Relaxed structures: YSi2

The amount of Li in YSi2 was varied, by putting it in place of one Si atom in cells of 54, 24 and 12 atoms. In each cell the atoms and the lattice relaxed.

YSi2 (P6/mmm), relaxed in LDA (VASP):
{"group": "P6/mmm", "cell": {"a": 4.047, "c": 3.861}, "sites": [["Si", "2d", "1/3", "2/3", 0.5], ["Y", "1a", 0, 0, 0]]}

YSi2 (P6/mmm), relaxed in r2SCAN+SOC (our DFT code):
{"group": "P6/mmm", "cell": {"a": 4.074, "c": 3.993}, "sites": [["Si", "2d", "1/3", "2/3", 0.5], ["Y", "1a", 0, 0, 0]]}

Li substituting for Si in YSi2 (P6/mmm), 2.78% Li, relaxed in r2SCAN (our DFT code) (doubtful: the k-mesh, or the interpolation on it, may be too coarse):
{"group": "R3m", "cell": {"a": 12.254, "c": 23.815}, "sites": [["Li", "3a", 0, 0, 0.6952], ["Si", "3a", 0, 0, 0.0263], ["Si", "3a", 0, 0, 0.1953], ["Si", "3a", 0, 0, 0.3614], ["Si", "3a", 0, 0, 0.5329], ["Si", "3a", 0, 0, 0.8538], ["Si", "9b", 0.1083, 0.5542, 0.361], ["Si", "9b", 0.1099, 0.2198, 0.0284], ["Si", "9b", 0.1101, 0.5551, 0.1954], ["Si", "9b", 0.1105, 0.221, 0.3612], ["Si", "9b", 0.1108, 0.2216, 0.1942], ["Si", "9b", 0.111, 0.5555, 0.528], ["Si", "18c", 0.0002, 0.3329, 0.1941], ["Si", "18c", 0.0029, 0.3349, 0.0276], ["Y", "9b", 0.2179, 0.4358, 0.4452], ["Y", "9b", 0.2184, 0.4367, 0.2767], ["Y", "9b", 0.2199, 0.1099, 0.9433], ["Y", "9b", 0.221, 0.1105, 0.4454], ["Y", "9b", 0.221, 0.1105, 0.1116], ["Y", "9b", 0.2222, 0.4444, 0.9444]]}

Li substituting for Si in YSi2 (P6/mmm), 2.78% Li, relaxed in PBEsol (our DFT code) (doubtful: the k-mesh, or the interpolation on it, may be too coarse):
{"group": "R3m", "cell": {"a": 12.232, "c": 23.204}, "sites": [["Li", "3a", 0, 0, 0.0282], ["Si", "3a", 0, 0, 0.188], ["Si", "3a", 0, 0, 0.3601], ["Si", "3a", 0, 0, 0.5284], ["Si", "3a", 0, 0, 0.6945], ["Si", "3a", 0, 0, 0.8663], ["Si", "9b", 0.1102, 0.2205, 0.3616], ["Si", "9b", 0.1105, 0.5552, 0.6943], ["Si", "9b", 0.1105, 0.5553, 0.5288], ["Si", "9b", 0.1106, 0.2211, 0.6946], ["Si", "9b", 0.1109, 0.2218, 0.5275], ["Si", "9b", 0.1111, 0.5556, 0.8612], ["Si", "18c", 0.0001, 0.3331, 0.5275], ["Si", "18c", 0.0018, 0.3344, 0.3609], ["Y", "9b", 0.2184, 0.4368, 0.7785], ["Y", "9b", 0.2186, 0.4371, 0.6103], ["Y", "9b", 0.2202, 0.1101, 0.2769], ["Y", "9b", 0.2204, 0.1102, 0.7786], ["Y", "9b", 0.2214, 0.1107, 0.4445], ["Y", "9b", 0.2222, 0.4444, 0.2778]]}

Li substituting for Si in YSi2 (P6/mmm), 2.78% Li, relaxed in r2SCAN+SOC (our DFT code) (doubtful: the k-mesh, or the interpolation on it, may be too coarse):
{"group": "R3m", "cell": {"a": 12.251, "c": 23.821}, "sites": [["Li", "3a", 0, 0, 0.0285], ["Si", "3a", 0, 0, 0.1874], ["Si", "3a", 0, 0, 0.3601], ["Si", "3a", 0, 0, 0.5288], ["Si", "3a", 0, 0, 0.6949], ["Si", "3a", 0, 0, 0.8662], ["Si", "9b", 0.1086, 0.5543, 0.6942], ["Si", "9b", 0.11, 0.22, 0.3616], ["Si", "9b", 0.1102, 0.5551, 0.5286], ["Si", "9b", 0.1106, 0.2212, 0.6944], ["Si", "9b", 0.1109, 0.2217, 0.5273], ["Si", "9b", 0.1111, 0.5555, 0.8612], ["Si", "18c", 0.0002, 0.3329, 0.5277], ["Si", "18c", 0.0027, 0.3348, 0.361], ["Y", "9b", 0.2179, 0.4359, 0.7786], ["Y", "9b", 0.2185, 0.4369, 0.6101], ["Y", "9b", 0.2199, 0.11, 0.2767], ["Y", "9b", 0.2209, 0.1105, 0.4449], ["Y", "9b", 0.221, 0.1105, 0.7787], ["Y", "9b", 0.2222, 0.1111, 0.611]]}

Li substituting for Si in YSi2 (P6/mmm), 2.78% Li, relaxed in HSE06 (our DFT code) (doubtful: the k-mesh, or the interpolation on it, may be too coarse):
{"group": "R3m", "cell": {"a": 12.252, "c": 23.653}, "sites": [["Li", "3a", 0, 0, 0.0288], ["Si", "3a", 0, 0, 0.1868], ["Si", "3a", 0, 0, 0.3596], ["Si", "3a", 0, 0, 0.5286], ["Si", "3a", 0, 0, 0.6946], ["Si", "3a", 0, 0, 0.8666], ["Si", "9b", 0.1081, 0.5541, 0.6942], ["Si", "9b", 0.1097, 0.2194, 0.3618], ["Si", "9b", 0.1099, 0.5549, 0.5289], ["Si", "9b", 0.1104, 0.2209, 0.6946], ["Si", "9b", 0.1108, 0.2215, 0.5274], ["Si", "9b", 0.1108, 0.5554, 0.8612], ["Si", "18c", 0.0004, 0.3329, 0.5275], ["Si", "18c", 0.0034, 0.3352, 0.3609], ["Y", "9b", 0.2178, 0.4356, 0.7785], ["Y", "9b", 0.2183, 0.4366, 0.6102], ["Y", "9b", 0.2194, 0.1097, 0.2767], ["Y", "9b", 0.2204, 0.1102, 0.7788], ["Y", "9b", 0.2208, 0.1104, 0.4448], ["Y", "9b", 0.222, 0.111, 0.611]]}

Li substituting for Si in YSi2 (P6/mmm), 6.25% Li, relaxed in r2SCAN (our DFT code) (doubtful: the k-mesh, or the interpolation on it, may be too coarse):
{"group": "P-6m2", "cell": {"a": 8.157, "c": 7.953}, "sites": [["Li", "1e", "2/3", "1/3", 0], ["Si", "1a", 0, 0, 0], ["Si", "1b", 0, 0, 0.5], ["Si", "1f", "2/3", "1/3", 0.5], ["Si", "3j", 0.0001, 0.5, 0], ["Si", "3j", 0.1662, 0.3325, 0], ["Si", "3k", 0.0034, 0.5017, 0.5], ["Si", "3k", 0.166, 0.332, 0.5], ["Y", "2h", "1/3", "2/3", 0.2508], ["Y", "6n", 0.3267, 0.1634, 0.2548]]}

Li substituting for Si in YSi2 (P6/mmm), 6.25% Li, relaxed in PBEsol (our DFT code) (doubtful: the k-mesh, or the interpolation on it, may be too coarse):
{"group": "P-6m2", "cell": {"a": 8.133, "c": 7.762}, "sites": [["Li", "1e", "2/3", "1/3", 0], ["Si", "1a", 0, 0, 0], ["Si", "1b", 0, 0, 0.5], ["Si", "1f", "2/3", "1/3", 0.5], ["Si", "3j", 0.1667, 0.3334, 0], ["Si", "3j", 0.5011, 0.0022, 0], ["Si", "3k", 0.0027, 0.5014, 0.5], ["Si", "3k", 0.1662, 0.3324, 0.5], ["Y", "2h", "1/3", "2/3", 0.2502], ["Y", "6n", 0.327, 0.1635, 0.2539]]}

Li substituting for Si in YSi2 (P6/mmm), 6.25% Li, relaxed in r2SCAN+SOC (our DFT code) (doubtful: the k-mesh, or the interpolation on it, may be too coarse):
{"group": "P-6m2", "cell": {"a": 8.155, "c": 7.951}, "sites": [["Li", "1e", "2/3", "1/3", 0], ["Si", "1a", 0, 0, 0], ["Si", "1b", 0, 0, 0.5], ["Si", "1f", "2/3", "1/3", 0.5], ["Si", "3j", 0.1663, 0.3327, 0], ["Si", "3j", 0.5, 0.0001, 0], ["Si", "3k", 0.0034, 0.5017, 0.5], ["Si", "3k", 0.166, 0.3321, 0.5], ["Y", "2h", "1/3", "2/3", 0.251], ["Y", "6n", 0.3268, 0.1634, 0.2547]]}

Li substituting for Si in YSi2 (P6/mmm), 6.25% Li, relaxed in HSE06 (our DFT code) (doubtful: the k-mesh, or the interpolation on it, may be too coarse):
{"group": "P-6m2", "cell": {"a": 8.146, "c": 7.913}, "sites": [["Li", "1e", "2/3", "1/3", 0], ["Si", "1a", 0, 0, 0], ["Si", "1b", 0, 0, 0.5], ["Si", "1f", "2/3", "1/3", 0.5], ["Si", "3j", 0.1662, 0.3324, 0], ["Si", "3j", 0.5002, 0.0004, 0], ["Si", "3k", 0.004, 0.502, 0.5], ["Si", "3k", 0.1658, 0.3315, 0.5], ["Y", "2h", "1/3", "2/3", 0.2505], ["Y", "6n", 0.3267, 0.1634, 0.2545]]}

Li substituting for Si in YSi2 (P6/mmm), 12.5% Li, relaxed in r2SCAN (our DFT code):
12
Lattice="-4.0882 0 -3.9901 4.0882 0 -3.9901 0 -6.9971 -3.9901" pbc="T T T"
Li 0 -4.675 -9.975
Si -2.075 -5.826 -5.985
Si 2.075 -5.826 -5.985
Si 0 -4.677 -5.985
Si 0 -2.3 -5.985
Si -2.056 -1.167 -5.985
Si 2.056 -1.167 -5.985
Y -2.044 -3.464 -3.99
Y 2.044 -3.464 -3.99
Y 0 -0.036 -3.964
Si 0 -2.347 -1.995
Y 0 -0.036 -0.026

Li substituting for Si in YSi2 (P6/mmm), 12.5% Li, relaxed in PBEsol (our DFT code):
12
Lattice="-4.0691 0 -3.8973 4.0691 0 -3.8973 0 -6.9735 -3.8973" pbc="T T T"
Li 0 -4.657 -9.743
Si -2.078 -5.8 -5.846
Si 2.078 -5.8 -5.846
Si 0 -4.665 -5.846
Si 0 -2.296 -5.846
Si -2.049 -1.16 -5.846
Si 2.049 -1.16 -5.846
Y -2.035 -3.452 -3.897
Y 2.035 -3.452 -3.897
Y 0 -0.035 -3.872
Si 0 -2.353 -1.949
Y 0 -0.035 -0.025

Li substituting for Si in YSi2 (P6/mmm), 12.5% Li, relaxed in LDA (VASP):
12
Lattice="-4.0454 0 -3.865 4.0454 0 -3.865 0 -6.9297 -3.865" pbc="T T T"
Li 0 -4.628 -9.663
Si -2.071 -5.761 -5.798
Si 2.071 -5.761 -5.798
Si 0 -4.639 -5.798
Si 0 -2.281 -5.798
Si -2.039 -1.152 -5.798
Si 2.039 -1.152 -5.798
Y -2.023 -3.433 -3.865
Y 2.023 -3.433 -3.865
Y 0 -0.034 -3.841
Si 0 -2.343 -1.933
Y 0 -0.034 -0.024

Li substituting for Si in YSi2 (P6/mmm), 12.5% Li, relaxed in r2SCAN+SOC (our DFT code):
12
Lattice="-4.0913 0 -3.9879 4.0913 0 -3.9879 0 -6.9945 -3.9879" pbc="T T T"
Li 0 -4.674 -9.97
Si -2.076 -5.825 -5.982
Si 2.076 -5.825 -5.982
Si 0 -4.673 -5.982
Si 0 -2.297 -5.982
Si -2.059 -1.168 -5.982
Si 2.059 -1.168 -5.982
Y -2.046 -3.464 -3.988
Y 2.046 -3.464 -3.988
Y 0 -0.035 -3.961
Si 0 -2.345 -1.994
Y 0 -0.035 -0.027

Li substituting for Si in YSi2 (P6/mmm), 12.5% Li, relaxed in HSE06 (our DFT code):
12
Lattice="-4.081 0 -3.9731 4.081 0 -3.9731 0 -6.9769 -3.9731" pbc="T T T"
Li 0 -4.662 -9.933
Si -2.078 -5.807 -5.96
Si 2.078 -5.807 -5.96
Si 0 -4.666 -5.96
Si 0 -2.289 -5.96
Si -2.055 -1.164 -5.96
Si 2.055 -1.164 -5.96
Y -2.04 -3.454 -3.973
Y 2.04 -3.454 -3.973
Y 0 -0.035 -3.946
Si 0 -2.346 -1.987
Y 0 -0.035 -0.027
